Relaxed structures from a DFT study of Ce on B's site in BN (P63/mmc)

They can include metastable forms and reference structures, such as a clean host or a free molecule. Learned potentials proposed many of the starting structures, and made any amorphous part.

A periodic cell (B47CeN48, charge -2, net moment 1 μB), relaxed in HSE06:
96
Lattice="3.7508 -6.4965 6.5286 -7.5016 0 6.5286 -5.001 -8.662 0" pbc="T T T"
B -3.789 -5.003 1.127
N -2.533 -5.79 1.37
N -3.647 -8.015 1.487
B -1.284 -5.073 1.54
B -2.516 -2.891 1.529
B -3.726 -9.402 1.582
N -6.359 -7.998 1.602
N -1.264 -3.628 1.581
B -0.012 -2.894 1.641
N -2.527 -1.464 1.58
N -0.003 -1.462 1.637
B -1.275 -0.727 1.607
Ce -4.939 -6.631 2.745
B -3.742 -12.27 4.924
N -5.012 -11.557 4.89
B -7.507 -10.112 4.921
B -2.509 -10.131 4.936
N -8.752 -9.385 4.896
N -1.253 -9.391 4.901
B -1.25 -7.955 4.909
B -8.76 -7.938 4.922
N -0.002 -7.225 4.872
B 0.01 -5.779 4.907
N -1.251 -5.06 4.918
N 1.251 -5.061 4.927
B -6.25 -3.615 4.909
B -3.753 -3.615 4.935
B -1.252 -3.614 4.899
N -5 -2.89 4.904
N -2.504 -2.894 4.895
B -5.006 -1.444 4.88
N -2.522 -11.55 4.963
B -5.007 -10.121 4.963
N -6.257 -9.398 5.007
N -3.763 -9.395 4.98
N -7.496 -7.22 4.979
N -2.508 -7.224 4.987
B -7.506 -5.774 4.964
B -2.493 -5.779 5.002
N -6.249 -5.056 5.018
N -3.747 -5.056 5.047
B -6.254 -7.96 5.086
B -3.758 -7.965 5.085
B -5.002 -5.785 5.2
N -5.005 -7.233 5.283
B -1.252 -12.261 5.466
N -1.258 -12.062 7.055
B -2.464 -11.498 7.706
N -3.727 -12.277 7.928
N -2.514 -10.057 7.943
N -0.009 -10.069 7.921
B -9.978 -7.27 7.942
B -3.776 -13.747 8.004
B -1.26 -9.358 7.976
B -4.973 -11.569 8.081
N -9.977 -10.152 8.145
N -4.993 -10.119 8.138
B -8.739 -9.41 8.137
B -3.749 -9.377 8.111
N -8.706 -7.969 8.061
N -1.269 -7.928 8.118
B -7.488 -7.238 8.149
B -0.015 -7.222 8.101
N -0.048 -5.785 8.064
B -1.27 -5.061 8.14
N -6.241 -12.281 8.157
B -7.491 -11.569 8.205
N -7.487 -10.128 8.186
B -6.24 -9.405 8.188
N -6.241 -7.958 8.214
N -3.758 -7.937 8.217
B -5.004 -7.224 8.241
B -2.511 -7.217 8.19
N -7.519 -5.791 8.165
N -2.52 -5.778 8.206
B -6.271 -5.063 8.226
N -6.258 -3.626 8.207
N -3.744 -3.63 8.22
B -4.994 -2.914 8.21
N -5.017 -5.782 8.262
B -3.764 -5.063 8.25
N -6.244 -9.386 11.339
N -6.249 -13.717 11.449
B -6.261 -12.265 11.434
N -4.991 -11.551 11.385
B -7.497 -10.126 11.409
B -4.997 -10.108 11.363
N -3.744 -9.39 11.374
B -6.246 -7.944 11.371
B -3.748 -7.943 11.388
N -4.998 -7.226 11.389
N -2.5 -7.225 11.396
B -7.521 -14.432 11.487
N -7.482 -11.545 11.485
B -4.979 -5.773 11.486
N -8.751 -13.733 11.573

A periodic cell (B47CeN48, charge +2, net moment 1 μB), relaxed in DD-RSH-CAM:
96
Lattice="3.7508 -6.4965 6.5286 -7.5016 0 6.5286 -5.001 -8.662 0" pbc="T T T"
N -3.633 -8.048 1.381
B -3.761 -4.989 1.379
B -1.259 -0.786 1.431
N -2.54 -5.798 1.522
B -2.504 -2.889 1.512
N -2.51 -1.451 1.499
N 0.003 -1.468 1.465
N -6.37 -7.999 1.577
B -1.264 -5.066 1.601
N -1.266 -3.624 1.576
B -0.005 -2.919 1.56
Ce -4.676 -7.043 2.841
B -3.752 -12.272 4.899
N -5.006 -11.548 4.932
N -2.504 -11.547 4.885
B -7.513 -10.11 4.939
B -2.494 -10.112 4.936
N -8.751 -9.385 4.892
N -1.254 -9.383 4.894
B -8.76 -7.946 4.918
B -1.245 -7.949 4.928
N -0.008 -7.221 4.884
B -0.001 -5.778 4.902
N -1.257 -5.054 4.941
N 1.246 -5.053 4.89
B -6.255 -3.599 4.942
B -3.758 -3.6 4.946
B -1.256 -3.608 4.929
N -5.002 -2.89 4.908
N -2.507 -2.89 4.915
B -5.006 -1.442 4.874
B -5.008 -10.118 5.027
N -6.254 -9.379 5.034
N -7.497 -7.221 5.02
N -2.52 -7.222 5.034
B -7.515 -5.772 5.016
B -2.493 -5.768 5.039
N -3.764 -5.065 5.042
N -3.757 -9.38 5.054
N -6.251 -5.057 5.061
B -6.283 -7.957 5.21
B -3.731 -7.966 5.276
N -5.006 -7.22 5.324
B -5.015 -5.743 5.276
N -1.289 -12.12 7.942
B -11.204 -9.467 7.934
B -9.942 -7.259 7.905
B -3.825 -13.679 7.986
N -3.77 -12.247 8.024
B -2.547 -11.464 7.962
N -9.974 -10.161 8.028
N -0.004 -10.067 7.978
N -2.53 -10.047 8.041
B -1.263 -9.352 8.04
N -8.713 -7.963 8.008
B -5.027 -11.53 8.118
B -8.735 -9.411 8.063
B -3.776 -9.351 8.144
N -1.257 -7.919 8.108
B -7.49 -7.228 8.137
B -0.014 -7.211 8.065
N -0.03 -5.763 8.067
B -1.281 -5.042 8.147
B -4.994 -2.925 8.129
N -6.26 -12.269 8.159
B -7.509 -11.556 8.175
N -7.498 -10.118 8.156
N -5.011 -10.094 8.162
B -6.259 -9.384 8.184
N -6.251 -7.942 8.195
N -3.764 -7.919 8.19
B -5.012 -7.209 8.222
B -2.511 -7.205 8.176
N -7.521 -5.785 8.172
N -5.019 -5.773 8.214
N -2.516 -5.771 8.189
B -6.27 -5.06 8.197
B -3.764 -5.058 8.215
N -6.26 -3.625 8.152
N -3.75 -3.627 8.184
B -7.506 -14.437 11.381
N -8.754 -13.715 11.37
N -6.248 -13.717 11.399
B -8.752 -12.275 11.387
B -6.253 -12.274 11.398
N -7.5 -11.551 11.386
N -4.999 -11.552 11.437
B -7.499 -10.109 11.388
B -5.002 -10.105 11.406
N -6.252 -9.386 11.383
N -3.75 -9.387 11.407
B -6.252 -7.943 11.389
B -3.751 -7.941 11.386
N -5.003 -7.22 11.394
N -2.501 -7.22 11.383
B -5 -5.775 11.385

A periodic cell (B47CeN48, charge +1), relaxed in DD-RSH-CAM:
96
Lattice="3.7508 -6.4965 6.5286 -7.5016 0 6.5286 -5.001 -8.662 0" pbc="T T T"
N -3.593 -8.029 1.353
B -3.743 -4.995 1.442
B -1.301 -0.759 1.4
N -2.507 -5.781 1.53
N -3.75 -3.573 1.497
B -2.504 -2.887 1.522
N -2.534 -1.466 1.472
N 0.001 -1.432 1.507
B -1.25 -5.051 1.605
N -1.251 -3.608 1.591
B 0 -2.886 1.593
Ce -5 -7.269 2.679
B -3.749 -12.272 4.886
N -5.003 -11.546 4.925
N -2.502 -11.546 4.876
B -7.512 -10.107 4.946
B -2.491 -10.11 4.926
N -8.751 -9.383 4.903
N -1.25 -9.383 4.893
B -8.76 -7.943 4.925
B -1.242 -7.945 4.927
N -0.003 -7.218 4.872
B 0.001 -5.775 4.887
N -1.254 -5.052 4.924
N 1.247 -5.05 4.864
B -6.252 -3.6 4.934
B -1.253 -3.607 4.925
N -5.001 -2.887 4.91
N -2.503 -2.885 4.921
B -5.006 -1.441 4.879
B -5.002 -10.115 5.017
N -6.251 -9.378 5.034
N -3.753 -9.377 5.023
N -7.496 -7.219 5.024
N -2.506 -7.219 5.029
B -7.509 -5.769 5.009
B -2.493 -5.768 5.021
N -6.247 -5.055 5.035
N -3.754 -5.054 5.041
B -3.754 -3.6 4.951
B -6.275 -7.951 5.201
B -3.728 -7.952 5.203
B -5.002 -5.747 5.204
N -5.001 -7.217 5.272
N -2.646 -14.507 7.901
B -11.192 -9.44 7.934
B -3.827 -13.728 7.953
N -1.263 -12.113 7.958
B -2.53 -11.482 7.985
N -9.96 -10.151 8.041
B -9.922 -7.239 7.951
B -0.026 -7.221 8.04
N -0.06 -5.779 8.03
N -3.756 -12.273 8.068
B -5.009 -11.548 8.15
N -2.528 -10.056 8.059
B -8.724 -9.4 8.088
B -1.262 -9.362 8.062
N -8.693 -7.953 8.058
N -1.27 -7.93 8.113
B -1.284 -5.052 8.133
B -4.985 -2.913 8.141
N -6.254 -12.274 8.167
B -7.497 -11.556 8.183
N -7.487 -10.116 8.173
N -5.003 -10.105 8.184
B -6.247 -9.388 8.201
B -3.77 -9.36 8.158
N -6.238 -7.943 8.207
N -3.763 -7.925 8.199
B -7.473 -7.218 8.163
B -5.005 -7.207 8.225
B -2.513 -7.211 8.175
N -7.504 -5.773 8.181
N -5.013 -5.768 8.219
N -2.523 -5.775 8.186
B -3.761 -5.055 8.216
B -6.261 -5.046 8.205
N -6.253 -3.607 8.168
N -3.743 -3.622 8.189
B -7.505 -14.435 11.381
N -8.751 -13.714 11.358
N -6.247 -13.715 11.397
B -8.75 -12.275 11.386
B -6.251 -12.272 11.401
N -4.996 -11.551 11.436
N -7.498 -11.55 11.385
B -7.497 -10.109 11.391
B -4.999 -10.105 11.405
N -6.249 -9.385 11.381
N -3.748 -9.385 11.405
B -6.25 -7.941 11.38
B -3.751 -7.938 11.377
N -5.001 -7.218 11.373
N -2.5 -7.218 11.378
B -4.998 -5.772 11.381

A periodic cell (B47CeN48, net moment 1 μB), relaxed in DD-RSH-CAM:
96
Lattice="3.7508 -6.4965 6.5286 -7.5016 0 6.5286 -5.001 -8.662 0" pbc="T T T"
N -3.586 -8.032 1.209
B -1.306 -0.737 1.333
B -3.764 -5.004 1.388
N 0.001 -1.431 1.449
N -2.506 -5.781 1.482
N -3.749 -3.574 1.502
B -2.509 -2.883 1.525
N -2.534 -1.466 1.47
B -1.26 -5.054 1.586
N -1.253 -3.606 1.579
B -0.004 -2.875 1.569
Ce -4.981 -7.282 2.702
B -3.751 -12.27 4.886
N -5.006 -11.544 4.934
N -2.504 -11.545 4.872
B -2.494 -10.11 4.942
N -8.751 -9.382 4.919
N -1.25 -9.383 4.907
B -8.758 -7.941 4.938
B -1.244 -7.944 4.947
N -0.003 -7.218 4.879
B 0 -5.773 4.891
N -1.256 -5.051 4.937
N 1.244 -5.049 4.853
B -6.251 -3.603 4.947
B -1.254 -3.607 4.938
N -5.001 -2.888 4.925
N -2.504 -2.885 4.943
B -5.006 -1.44 4.885
B -7.511 -10.105 4.97
B -5.003 -10.112 5.039
B -7.507 -5.77 5.023
B -2.494 -5.77 5.045
B -3.755 -3.602 4.974
N -6.252 -9.378 5.072
N -3.753 -9.378 5.057
N -7.495 -7.219 5.053
N -2.504 -7.219 5.069
N -6.247 -5.055 5.064
N -3.754 -5.054 5.08
B -3.731 -7.951 5.24
B -6.271 -7.948 5.24
B -5.002 -5.753 5.24
N -5.001 -7.218 5.33
N -2.66 -14.51 7.748
N -1.265 -12.106 7.822
B -3.815 -13.74 7.89
B -2.51 -11.488 7.931
B -11.187 -9.417 7.871
B -9.941 -7.254 7.896
N -3.756 -12.272 8.021
N -9.96 -10.154 8.038
B -0.022 -7.219 8.048
N -0.065 -5.778 8.027
B -4.999 -11.554 8.141
N -2.53 -10.053 8.062
B -8.729 -9.398 8.095
B -1.26 -9.368 8.073
N -8.69 -7.952 8.061
N -1.266 -7.933 8.134
B -1.283 -5.054 8.144
B -4.984 -2.91 8.148
N -6.254 -12.275 8.173
B -7.496 -11.555 8.198
N -7.488 -10.115 8.19
N -5.001 -10.105 8.194
B -6.245 -9.39 8.218
B -3.765 -9.36 8.173
N -6.234 -7.943 8.231
N -3.761 -7.922 8.225
B -7.476 -7.221 8.175
B -5.002 -7.206 8.249
B -2.506 -7.214 8.198
N -7.506 -5.775 8.182
N -5.017 -5.766 8.237
N -2.524 -5.777 8.207
B -3.761 -5.057 8.235
B -6.266 -5.042 8.212
N -6.254 -3.604 8.165
N -3.741 -3.624 8.206
B -7.506 -14.434 11.393
N -8.752 -13.713 11.353
N -6.245 -13.714 11.39
B -8.75 -12.275 11.396
B -6.25 -12.273 11.4
N -4.994 -11.551 11.437
N -7.498 -11.549 11.377
B -7.498 -10.109 11.394
B -4.999 -10.106 11.404
N -6.248 -9.385 11.379
N -3.747 -9.387 11.404
B -6.249 -7.941 11.381
B -3.751 -7.938 11.374
N -5.001 -7.219 11.362
N -2.499 -7.22 11.37
B -4.999 -5.771 11.39

A periodic cell (B47CeN48, charge -1, net moment 2 μB), relaxed in DD-RSH-CAM:
96
Lattice="3.7508 -6.4965 6.5286 -7.5016 0 6.5286 -5.001 -8.662 0" pbc="T T T"
B -1.264 -5.061 1.718
N -1.253 -3.611 1.691
B -2.506 -2.88 1.729
B -0.004 -2.877 1.681
N -2.528 -1.461 1.738
N -3.747 -3.57 1.782
N 0.005 -1.438 1.783
B -3.689 -9.422 1.918
N -2.508 -5.785 1.854
B -3.77 -5.001 1.938
B -1.295 -0.722 1.851
N -6.381 -8.002 1.951
B -2.443 -7.265 1.959
N -5.018 -5.605 2.038
N -3.585 -8.049 2.115
N -2.497 -11.558 4.743
N 1.23 -5.045 4.741
B -3.766 -12.279 4.772
B -8.746 -7.94 4.828
B -0.001 -5.768 4.833
B -5.004 -1.442 4.828
N -5.005 -11.547 4.869
B -7.5 -10.104 4.905
B -5.001 -10.104 4.905
B -2.502 -10.11 4.852
N -8.756 -9.381 4.862
N -6.252 -9.384 4.925
N -3.747 -9.39 4.925
N -1.25 -9.388 4.863
B -6.246 -7.937 4.901
B -3.752 -7.94 4.91
B -1.248 -7.937 4.897
N -7.505 -7.218 4.903
N -2.497 -7.218 4.94
N 0 -7.219 4.859
B -7.5 -5.776 4.893
B -5.002 -5.78 4.916
B -2.503 -5.774 4.928
N -6.255 -5.053 4.929
N -3.752 -5.05 4.945
N -1.255 -5.051 4.897
B -6.253 -3.613 4.885
B -3.753 -3.609 4.924
B -1.253 -3.609 4.898
N -5.005 -2.883 4.895
N -2.503 -2.884 4.924
N -5 -7.219 4.951
Ce -1.125 -13.669 7.036
N -6.252 -12.275 8.112
B -7.495 -11.559 8.093
N -7.485 -10.12 8.123
N -5.002 -10.106 8.134
B -6.243 -9.387 8.117
N -6.238 -7.944 8.111
N -3.762 -7.924 8.101
B -5.005 -7.209 8.09
B -2.511 -7.216 8.103
N -5.015 -5.771 8.074
N -2.519 -5.777 8.078
B -6.264 -5.051 8.126
B -3.763 -5.062 8.069
B -1.272 -5.057 8.125
N -6.255 -3.611 8.144
N -3.744 -3.625 8.078
B -4.99 -2.912 8.143
B -4.992 -11.555 8.164
B -8.727 -9.402 8.224
B -3.765 -9.36 8.158
B -1.259 -9.366 8.247
N -1.267 -7.931 8.158
B -7.478 -7.223 8.182
B -0.016 -7.219 8.213
N -7.507 -5.778 8.172
N -0.051 -5.778 8.222
N -3.753 -12.267 8.279
N -9.959 -10.156 8.254
N -2.529 -10.052 8.262
N -8.692 -7.959 8.288
B -3.788 -13.743 8.351
B -2.505 -11.49 8.405
N -8.742 -13.709 10.972
B -7.491 -14.436 11.063
B -8.749 -12.263 11.078
N -6.252 -13.713 11.242
N -7.501 -11.552 11.237
N -5.006 -7.244 11.241
N -2.506 -7.213 11.242
B -6.244 -12.267 11.271
B -7.503 -10.103 11.339
B -3.766 -7.951 11.266
B -6.249 -7.944 11.33
B -4.997 -5.775 11.313
N -5.003 -11.551 11.377
B -5.004 -10.108 11.369
N -6.255 -9.392 11.359
N -3.752 -9.39 11.362

A periodic cell (B47CeN48, charge -2, net moment 3 μB), relaxed in DD-RSH-CAM:
96
Lattice="3.7508 -6.4965 6.5286 -7.5016 0 6.5286 -5.001 -8.662 0" pbc="T T T"
B -3.764 -5.005 1.09
N -2.51 -5.782 1.326
N -3.638 -8.002 1.511
B -1.269 -5.064 1.512
B -2.514 -2.895 1.542
B -3.72 -9.389 1.574
N -1.256 -3.619 1.566
B -0.005 -2.881 1.623
N -2.526 -1.471 1.568
N -0.003 -1.449 1.61
B -1.28 -0.715 1.551
Ce -5.015 -6.654 2.762
B -3.744 -12.27 4.929
N -5.011 -11.557 4.882
B -7.502 -10.11 4.922
B -5.009 -10.117 4.935
B -2.513 -10.126 4.941
N -8.754 -9.388 4.912
N -1.252 -9.391 4.92
B -1.245 -7.954 4.929
B -8.765 -7.937 4.947
N 0.004 -7.226 4.889
B 0.013 -5.78 4.915
N -1.247 -5.06 4.929
N 1.252 -5.061 4.931
B -6.248 -3.616 4.946
B -1.25 -3.615 4.904
N -4.998 -2.895 4.935
N -2.505 -2.897 4.91
B -5.003 -1.445 4.908
N -2.524 -11.547 4.982
N -6.258 -9.399 4.967
N -3.763 -9.391 4.954
B -6.249 -7.944 4.999
N -7.515 -7.214 5
N -2.494 -7.221 5.007
B -7.513 -5.779 4.996
B -2.485 -5.783 5.018
B -3.749 -3.616 4.963
B -3.754 -7.951 5.052
N -6.245 -5.062 5.05
N -3.746 -5.063 5.069
B -4.997 -5.783 5.25
N -5.002 -7.229 5.273
B -1.254 -12.261 5.477
N -1.255 -12.039 7.078
B -2.486 -11.505 7.673
B -3.785 -13.759 7.931
N -3.75 -12.282 7.866
B -9.973 -7.265 7.943
N -2.611 -14.489 8.009
B -4.985 -11.569 8.047
N -2.519 -10.075 7.976
N -0.006 -10.092 7.965
B -1.262 -9.376 8.008
N -0.056 -5.788 8.039
N -6.248 -12.287 8.138
N -9.975 -10.147 8.133
N -4.997 -10.119 8.122
B -8.736 -9.406 8.129
B -3.754 -9.381 8.115
N -8.702 -7.963 8.054
N -1.264 -7.943 8.132
B -7.484 -7.235 8.133
B -0.013 -7.227 8.094
N -7.51 -5.786 8.147
B -1.277 -5.068 8.127
B -7.493 -11.568 8.19
N -7.487 -10.128 8.177
B -6.242 -9.402 8.173
N -6.239 -7.955 8.205
N -3.758 -7.94 8.216
B -5.003 -7.225 8.228
B -2.508 -7.227 8.19
N -5.016 -5.781 8.245
N -2.524 -5.787 8.202
B -6.267 -5.057 8.211
B -3.763 -5.064 8.239
N -6.254 -3.619 8.193
N -3.744 -3.63 8.207
B -4.991 -2.908 8.194
N -4.993 -11.55 11.416
B -7.496 -10.125 11.43
B -4.998 -10.11 11.395
N -6.243 -9.387 11.365
N -3.742 -9.394 11.408
B -6.242 -7.945 11.391
B -3.746 -7.945 11.417
N -4.995 -7.228 11.408
N -2.499 -7.228 11.425
B -7.523 -14.434 11.516
N -6.256 -13.716 11.474
B -6.262 -12.266 11.46
N -7.482 -11.544 11.51
B -4.978 -5.774 11.509
N -8.752 -13.732 11.596

A periodic cell (B47CeN48, charge -3, net moment 2 μB), relaxed in DD-RSH-CAM:
96
Lattice="3.7508 -6.4965 6.5286 -7.5016 0 6.5286 -5.001 -8.662 0" pbc="T T T"
B -3.796 -5.014 1.155
N -3.634 -8.024 1.363
N -2.526 -5.788 1.373
B -3.719 -9.398 1.496
B -1.284 -5.07 1.539
B -2.522 -2.895 1.543
N -0.004 -1.459 1.546
B -1.284 -0.721 1.482
N -1.263 -3.624 1.57
B -0.011 -2.887 1.604
N -2.528 -1.47 1.566
Ce -5 -6.786 2.734
B -3.74 -12.268 4.923
N -5.008 -11.557 4.879
B -7.499 -10.109 4.933
B -5.004 -10.114 4.931
B -2.516 -10.124 4.941
N -8.756 -9.391 4.934
N -3.762 -9.393 4.94
N -1.251 -9.391 4.933
N 0.009 -7.222 4.916
B 0.017 -5.777 4.927
N -1.239 -5.056 4.934
N 1.255 -5.059 4.93
B -6.256 -3.622 4.934
B -1.245 -3.614 4.904
N -5 -2.901 4.929
N -2.5 -2.895 4.912
B -5.003 -1.451 4.913
N -2.523 -11.547 4.97
N -6.256 -9.4 4.97
B -8.764 -7.936 4.979
B -6.247 -7.936 4.991
B -3.759 -7.936 4.985
B -1.246 -7.948 4.969
N -7.526 -7.218 5.048
B -7.515 -5.777 4.991
B -2.482 -5.78 5.021
N -6.266 -5.058 5.037
B -3.744 -3.622 4.955
N -2.476 -7.219 5.062
N -3.731 -5.057 5.055
B -4.999 -5.781 5.189
N -5.003 -7.222 5.262
B -1.255 -12.255 5.479
N -1.258 -12.041 7.059
B -2.467 -11.499 7.693
N -2.618 -14.504 7.88
B -3.78 -13.753 7.926
N -3.734 -12.272 7.895
B -9.977 -7.272 7.939
N -2.513 -10.062 7.968
N -0.011 -10.081 7.969
B -1.259 -9.363 8.009
B -4.973 -11.563 8.069
N -9.974 -10.154 8.124
N -4.992 -10.113 8.133
B -8.739 -9.405 8.143
B -3.747 -9.374 8.112
N -8.702 -7.963 8.097
N -1.263 -7.93 8.141
B -0.012 -7.219 8.107
N -0.052 -5.781 8.074
N -6.242 -12.278 8.155
B -7.491 -11.564 8.2
N -7.486 -10.123 8.188
B -6.239 -9.398 8.183
N -6.236 -7.953 8.216
N -3.755 -7.933 8.216
B -7.485 -7.234 8.157
B -5 -7.22 8.23
B -2.507 -7.217 8.19
N -7.515 -5.786 8.166
N -2.52 -5.778 8.216
B -6.269 -5.059 8.216
B -3.762 -5.062 8.246
B -1.272 -5.059 8.152
N -6.256 -3.621 8.188
N -3.741 -3.629 8.215
B -4.991 -2.912 8.194
N -5.015 -5.778 8.26
N -5.001 -11.548 11.417
B -7.5 -10.124 11.438
B -5.003 -10.111 11.395
N -6.246 -9.384 11.373
N -3.749 -9.392 11.402
B -6.242 -7.943 11.403
B -3.747 -7.945 11.414
N -4.995 -7.228 11.408
N -2.499 -7.231 11.426
B -7.524 -14.434 11.526
N -6.259 -13.716 11.486
B -6.267 -12.265 11.464
N -7.486 -11.543 11.499
B -4.976 -5.772 11.513
N -8.752 -13.731 11.586

A periodic cell (B47CeN48, charge -3, net moment 2 μB), relaxed in DD-RSH-CAM:
96
Lattice="3.7508 -6.4965 6.5286 -7.5016 0 6.5286 -5.001 -8.662 0" pbc="T T T"
B -3.787 -5.02 1.161
N -2.509 -5.788 1.361
N -3.633 -8.004 1.537
B -1.273 -5.069 1.523
B -2.52 -2.891 1.532
B -3.722 -9.385 1.597
N -1.26 -3.621 1.568
B -0.01 -2.882 1.628
N -2.526 -1.466 1.568
N -0.004 -1.452 1.623
B -1.281 -0.707 1.574
Ce -5.009 -6.618 2.808
B -3.742 -12.272 4.942
N -5.01 -11.563 4.889
B -7.497 -10.113 4.909
B -5.01 -10.122 4.938
N -8.75 -9.386 4.897
N -1.255 -9.39 4.92
B -1.252 -7.951 4.923
B -8.759 -7.934 4.932
N 0.002 -7.224 4.889
B 0.012 -5.779 4.918
N -1.247 -5.06 4.922
N 1.253 -5.063 4.941
B -6.247 -3.622 4.913
B -3.75 -3.625 4.931
B -1.25 -3.616 4.897
N -4.997 -2.891 4.917
N -2.505 -2.899 4.891
B -5 -1.446 4.896
N -2.525 -11.55 4.992
B -2.517 -10.129 4.952
N -6.256 -9.405 4.961
N -3.765 -9.4 4.958
B -3.772 -7.955 5.012
B -6.231 -7.946 4.955
N -7.509 -7.215 4.97
N -2.5 -7.222 4.986
B -7.509 -5.778 4.972
B -2.49 -5.782 4.997
N -6.25 -5.057 5.03
N -3.746 -5.062 5.049
B -5 -5.795 5.241
N -5.002 -7.232 5.297
B -1.253 -12.255 5.507
N -1.254 -12.052 7.08
B -2.463 -11.516 7.737
N -3.75 -12.283 7.893
N -0.007 -10.079 7.946
N -2.613 -14.486 8.045
B -3.781 -13.756 7.954
N -2.516 -10.063 7.956
B -1.261 -9.369 7.986
B -9.973 -7.268 7.966
N -0.058 -5.787 8.037
N -6.25 -12.287 8.134
B -4.981 -11.573 8.051
N -9.975 -10.149 8.145
N -4.995 -10.12 8.118
B -8.735 -9.409 8.135
B -3.748 -9.38 8.097
N -8.698 -7.968 8.061
N -1.267 -7.934 8.113
B -7.481 -7.239 8.135
B -0.015 -7.224 8.089
B -1.276 -5.068 8.121
B -7.494 -11.571 8.187
N -7.485 -10.131 8.174
B -6.238 -9.405 8.168
N -6.236 -7.958 8.204
N -3.757 -7.938 8.203
B -5.001 -7.224 8.221
B -2.509 -7.223 8.177
N -7.509 -5.79 8.152
N -2.526 -5.783 8.195
B -6.267 -5.06 8.216
B -3.765 -5.065 8.239
N -6.257 -3.622 8.198
N -3.746 -3.631 8.207
B -4.994 -2.909 8.199
N -5.016 -5.781 8.261
N -4.994 -11.546 11.409
B -7.499 -10.123 11.438
B -4.997 -10.107 11.386
N -6.244 -9.384 11.364
N -3.743 -9.39 11.389
B -6.244 -7.943 11.392
B -3.745 -7.943 11.409
N -4.995 -7.228 11.409
N -2.497 -7.225 11.417
B -7.522 -14.432 11.517
N -6.254 -13.714 11.473
B -6.263 -12.262 11.463
N -7.481 -11.54 11.517
B -4.976 -5.773 11.517
N -8.751 -13.732 11.603

A periodic cell (B47CeN48, charge -2, net moment 1 μB), relaxed in DD-RSH-CAM:
96
Lattice="3.7508 -6.4965 6.5286 -7.5016 0 6.5286 -5.001 -8.662 0" pbc="T T T"
B -3.772 -4.994 1.076
N -2.532 -5.785 1.361
N -3.641 -8.011 1.525
B -1.281 -5.068 1.53
B -2.517 -2.892 1.522
B -3.723 -9.397 1.591
N -6.364 -8 1.56
N -1.263 -3.625 1.571
B -0.009 -2.89 1.63
N -2.526 -1.47 1.572
N -0.004 -1.459 1.628
B -1.279 -0.723 1.588
Ce -5.006 -6.638 2.753
B -3.742 -12.271 4.941
N -5.013 -11.56 4.908
B -7.506 -10.113 4.938
N -8.752 -9.385 4.91
N -1.253 -9.391 4.913
B -1.25 -7.956 4.914
B -8.759 -7.938 4.931
N -0.002 -7.225 4.88
B 0.011 -5.779 4.914
N -1.252 -5.061 4.925
N 1.251 -5.061 4.935
B -6.248 -3.614 4.916
B -3.753 -3.616 4.941
B -1.253 -3.616 4.912
N -4.998 -2.889 4.917
N -2.505 -2.895 4.909
B -5.005 -1.444 4.897
N -2.524 -11.548 4.982
B -5.008 -10.123 4.979
B -2.511 -10.13 4.955
N -6.257 -9.402 5.021
N -3.765 -9.396 4.993
N -7.495 -7.219 4.979
N -2.509 -7.225 4.983
B -7.504 -5.773 4.972
B -2.494 -5.78 5
N -6.246 -5.056 5.024
N -3.749 -5.059 5.042
B -6.251 -7.964 5.08
B -3.758 -7.966 5.083
B -5.001 -5.785 5.218
N -5.005 -7.232 5.275
B -1.253 -12.26 5.479
N -1.251 -12.06 7.063
B -2.456 -11.495 7.723
N -3.727 -12.282 7.927
N -2.515 -10.051 7.922
N -0.008 -10.076 7.904
B -3.78 -13.755 7.982
B -1.263 -9.358 7.955
B -9.981 -7.274 7.953
N -6.241 -12.285 8.147
B -4.971 -11.571 8.075
N -9.977 -10.152 8.144
N -4.991 -10.119 8.129
B -8.738 -9.411 8.134
B -3.748 -9.374 8.091
N -8.705 -7.968 8.055
N -1.265 -7.929 8.101
B -7.487 -7.24 8.137
B -0.013 -7.221 8.09
N -0.054 -5.785 8.053
B -1.274 -5.065 8.13
B -7.491 -11.571 8.193
N -7.486 -10.13 8.179
B -6.239 -9.407 8.176
N -6.24 -7.958 8.2
N -3.759 -7.934 8.195
B -5.004 -7.224 8.222
B -2.509 -7.219 8.171
N -7.519 -5.791 8.152
N -5.019 -5.782 8.245
N -2.524 -5.782 8.191
B -6.271 -5.062 8.212
B -3.765 -5.064 8.234
N -6.257 -3.625 8.197
N -3.744 -3.632 8.206
B -4.992 -2.914 8.199
B -6.258 -12.264 11.448
N -4.988 -11.55 11.403
B -7.494 -10.124 11.423
B -4.995 -10.106 11.379
N -6.243 -9.384 11.355
N -3.743 -9.389 11.387
B -6.243 -7.943 11.382
B -3.746 -7.941 11.402
N -4.996 -7.225 11.399
N -2.498 -7.223 11.411
B -7.521 -14.431 11.5
N -6.248 -13.715 11.463
N -7.478 -11.542 11.504
B -4.977 -5.771 11.498
N -8.75 -13.731 11.582
